Crystal record: Rb4IrAuC4 (P-3m1)

Rb4IrAuC4 was modelled from Rb4CoAuC4 (P-3m1; itself made from Rb2PtC2 by substitution) by replacing Co by Ir.

PBE: plane-wave DFT (Quantum ESPRESSO), gave the structure
MACE-MPA-0: machine-learned potential, relaxed for itself
PBEsol: plane-wave DFT (GPAW), at the PBE geometry

Computing times, on virtual CPUs of a shared server
Method | k-points | One run
PBE (Quantum ESPRESSO) | 6×6×3 | 4.1 min on 8 CPUs
PBEsol (GPAW) | 6×6×3 | not given
r2SCAN (VASP) | 6×6×3 | not given
MACE-MPA-0 | n/a | under 1 s on 1 CPU
One run is the wall time to compute the 10-atom cell from scratch, at fixed geometry with those k-points, plus any analysis of its bands, orbitals and charges, which differs between methods.

Spin-orbit coupling is left out of the properties listed below, though the crystal holds Ir. The formation energy's elemental references include diamond-cubic C.

The crystal is trigonal (P-3m1). Its primitive cell in fractional coordinates:
a, b, c = 5.524, 5.524, 10.472 Å; α, β, γ = 90°, 90°, 120°
C 0 0 0.3125
C 0 0 0.1902
C 0 0 0.8098
C 0 0 0.6875
Ir 0 0 0.5
Rb 0.3333 0.6667 0.1796
Rb 0.6667 0.3333 0.383
Rb 0.3333 0.6667 0.617
Rb 0.6667 0.3333 0.8204
Au 0 0 0

At 0 K, MACE-MPA-0 finds no imaginary vibration in a supercell of 40 atoms. In PBE it is unstable against its elements.

Property | Method and value
Band gap (eV) | PBE gives 0.54, PBEsol gives 0.55
Formation energy (eV/atom) | PBE gives 0.088, MACE-MPA-0 gives 0.028
Volume per atom (Å³) | PBE gives 27.68, MACE-MPA-0 gives 26.95
Bulk modulus (GPa) | MACE-MPA-0 gives 36
Harmonic-mean electron mass (m_e) | PBEsol gives 0.251

In PBE the gap is direct; the valence edge is mainly Ir d and C p; the conduction edge is mainly Rb s and C p.